Relaxed structures: RuFeNiAl

In RuFeNiAl, every Ru atom was replaced by Ag or Pt. Each began in the structure of RuFeNiAl, and the atoms and the lattice relaxed within its symmetry.

AgFeNiAl (F-43m), held on the lattice of RuFeNiAl, spin-polarized, relaxed in PBE (Quantum ESPRESSO):
{"group": "F-43m", "cell": {"a": 5.888}, "sites": [["Ag", "4d", 0.25, 0.25, 0.75], ["Al", "4b", 0, 0, 0.5], ["Fe", "4a", 0, 0, 0], ["Ni", "4c", 0.25, 0.25, 0.25]]}
